Monoclinic Co3CuNi4 from first principles

Co3CuNi4 was derived from Co3PdNi4 (Cm; itself made from Ni by substitution) by replacing Pd by Cu.

Structure relaxed by PBEsol in a DFT program. Also run on that structure: the hybrid HSE06 and r2SCAN. Relaxed separately: the machine-learned potential PET-OMat-S.

Computing times, on virtual CPUs of a shared AMD EPYC server
Method | k-points | One run
PBEsol | 16×9×16 | 4 min on 4 CPUs
r2SCAN | 16×9×16 | 1.9 min on 8 CPUs
HSE06 | 13×7×13 | 5.7 min on 16 CPUs
HISS | 13×7×13 | 8.7 min on 16 CPUs
PET-OMat-S | n/a | under 1 s on 1 CPU
One run is the wall time to compute the 8-atom cell from scratch, at fixed geometry with those k-points, plus any analysis of its bands, orbitals and charges, which differs between methods.

HSE06 tends to make a metal's bands too wide and its moments too large, so a GGA is often nearer to measurement. The density of states is a broadened average over interpolated bands, and can be 20% or more from the value at the Fermi level itself. The spins were started parallel, and another order may lie lower.

Formation energy (eV/atom): PBEsol gives 0.039, PET-OMat-S gives 0.040
Spin moment per atom (μB): PBEsol gives 0.92, HSE06 gives 1.15, r2SCAN gives 1.04
Volume per atom (Å³): PBEsol gives 10.50, PET-OMat-S gives 10.92
Bulk modulus (GPa): PET-OMat-S gives 189
Density of states at E_F (states/eV per atom): PBEsol gives 1.14, HSE06 gives 0.24, r2SCAN gives 0.91

It has no band gap in PBEsol, and the states at the Fermi level are mainly Ni d and Co d. It has none in HSE06 or HISS either.

At 0 K, PET-OMat-S finds no imaginary vibration in a supercell of 64 atoms. In PBEsol it is unstable against its elements.

data_Co3CuNi4
_symmetry_space_group_name_H-M 'Cm'
_symmetry_Int_Tables_number 8
_cell_length_a 16.126
_cell_length_b 2.442
_cell_length_c 4.288
_cell_angle_alpha 90
_cell_angle_beta 95.55
_cell_angle_gamma 90
loop_
_atom_site_label
_atom_site_fract_x
_atom_site_fract_y
_atom_site_fract_z
Co1 0.2507 0 0.7591
Co2 0.6261 0 0.872
Co3 0.3736 0 0.1225
Ni1 0.9993 0 0.9962
Ni2 0.4992 0 0.5001
Ni3 0.8747 0 0.6251
Ni4 0.7518 0 0.2528
Cu1 0.1247 0 0.3721